Relaxed structures: Ba3Sr2Ta2Nb2O15

One point defect at a time was put into Ba3Sr2Ta2Nb2O15: O vacancy (site 1 of 5); O vacancy (site 2 of 5); Nb interstitial. The perfect cell has 24 atoms. Its lattice was held, and the atoms relaxed.

A neutral O vacancy (site 1 of 5) in Ba3Sr2Ta2Nb2O15 (P3m1), 24-atom cell, spin-polarized, relaxed in PBEsol:
23
Lattice="5.7187 0 0 -2.8594 4.9526 0 0 0 11.6259" pbc="T T T"
O 4.224 2.439 0.113
Ta -0.024 3.288 1.21
O 1.56 4.202 2.071
Ba 2.82 1.628 2.422
O 0.068 1.707 2.364
O -1.347 4.158 2.364
Nb 2.695 4.858 3.576
O 4.248 0.794 4.563
O 2.811 3.282 4.563
Ba -0.018 3.291 4.986
Sr 3.023 1.746 6.68
O -0.058 1.63 7.035
O -1.477 4.087 7.035
O 1.43 4.127 7.14
Nb 0.022 0.013 7.94
Ba 0.02 3.313 9.157
O 1.491 0.861 9.278
O 4.345 0.845 9.444
O 2.904 3.34 9.444
Ta 2.863 1.653 10.443
Sr 0.024 0.014 11.551
O 1.359 2.408 11.601
O -0.094 4.926 11.601

A neutral O vacancy (site 2 of 5) in Ba3Sr2Ta2Nb2O15 (P3m1), 24-atom cell, relaxed in PBEsol:
23
Lattice="5.7187 0 0 -2.8594 4.9526 0 0 0 11.6259" pbc="T T T"
Sr 2.859 4.878 0.032
O 2.859 0.122 0.128
Ta 0 3.28 1.199
O 0 1.608 2.169
O -1.433 4.09 2.252
O 1.433 4.09 2.252
Ba 2.859 1.636 2.465
Nb 2.859 4.933 3.703
O 1.416 0.825 4.546
O 4.302 0.825 4.546
O 2.859 3.309 4.577
Ba 0 3.294 5.011
Sr 2.859 1.697 6.516
O 0 1.66 7.107
O -1.457 4.063 7.106
O 1.457 4.063 7.106
Nb 2.859 4.936 7.9
Ba 0 3.276 9.17
O 1.447 0.853 9.386
O 4.272 0.853 9.386
Ta 2.859 1.601 10.411
O -1.436 2.59 11.564
O 1.436 2.59 11.564

A neutral Nb interstitial in Ba3Sr2Ta2Nb2O15 (P3m1), 24-atom cell, spin-polarized, relaxed in PBEsol:
25
Lattice="5.7187 0 0 -2.8594 4.9526 0 0 0 11.6259" pbc="T T T"
Sr 0 0 0.005
O 2.859 0.002 0.007
O 1.431 2.475 0.007
O 4.287 2.475 0.007
Ta 0 3.302 1.114
O 0 1.656 2.234
O -1.425 4.124 2.234
O 1.425 4.124 2.234
Ba 2.859 1.651 2.503
Nb 0 0 3.314
O 1.433 0.827 4.641
O 4.286 0.827 4.641
O 2.859 3.298 4.641
Ba 0 3.302 4.824
Nb 0 0 5.83
Sr 2.859 1.651 6.615
O 0 1.644 7.017
O -1.436 4.131 7.017
O 1.436 4.131 7.017
Nb 0 0 8.336
Ba 0 3.302 9.101
O 1.432 0.827 9.411
O 4.287 0.827 9.411
O 2.859 3.299 9.411
Ta 2.859 1.651 10.515
